Computed properties of Mn3CuF8 (P-42m)

This crystal was derived from Mn3NiF8 (P-42m; itself made from MnF2 by substitution) by replacing Ni by Cu.

Method
We optimised the atoms and lattice with plane-wave PBEsol in GPAW, keeping the symmetry. For comparison we relaxed it with the machine-learned potential PET-OMat-S.

Computing times, on virtual CPUs of a shared server
Method | k-points | One run
PBEsol (GPAW) | 7×7×6 | 6.1 min on 8 CPUs
PET-OMat-S | n/a | under 1 s on 1 CPU
One run is the wall time to compute the 12-atom cell from scratch, at fixed geometry with those k-points, plus any analysis of its bands, orbitals and charges, which differs between methods.

A machine-learned potential finds that this structure, once disturbed, distorts and gains at least 38 meV per atom. The density of states is a broadened average over interpolated bands, and can be 20% or more from the value at the Fermi level itself. The orbitals' densities at the program's own Fermi level add up to more than the PBEsol density of states. Two such values in three are over 10% too low, and some by half. PBEsol often misses the gap of magnetic compounds like this one. The formation energy's elemental references include antiferromagnetic fcc Mn. Bulk Mn3CuF8 was computed with one antiparallel order, which can lower its symmetry. At its relaxed geometry under PBEsol, the parallel order ends within 15 meV per magnetic atom, so the true order is left open.

Properties
Method | Formation energy (eV/atom) | Spin moment per atom (μB) | Volume per atom (Å³) | Density of states within 0.4 eV of E_F (states/eV per atom)
PBEsol | −1.953 | 0.35 | 11.32 | 0.43
PET-OMat-S | n/a | n/a | 12.02 | n/a

It has no band gap in PBEsol, and the states at the Fermi level are mainly Cu d and Mn d.

Stability
At 0 K, PET-OMat-S finds it unstable, with imaginary vibration at the zone centre (down to 100i cm⁻¹).

Structure
The crystal is tetragonal (P-42m). Its primitive cell in fractional coordinates:
a, b, c = 5.129, 5.129, 5.162 Å; α, β, γ = 90°, 90°, 90°
F 0.2881 0.7119 0.7485
F 0.7119 0.2881 0.7485
F 0.7933 0.7933 0.7262
F 0.2067 0.2067 0.7262
F 0.7119 0.7119 0.2515
F 0.7933 0.2067 0.2738
F 0.2067 0.7933 0.2738
F 0.2881 0.2881 0.2515
Mn 0 0 0
Mn 0 0.5 0.5
Mn 0.5 0 0.5
Cu 0.5 0.5 0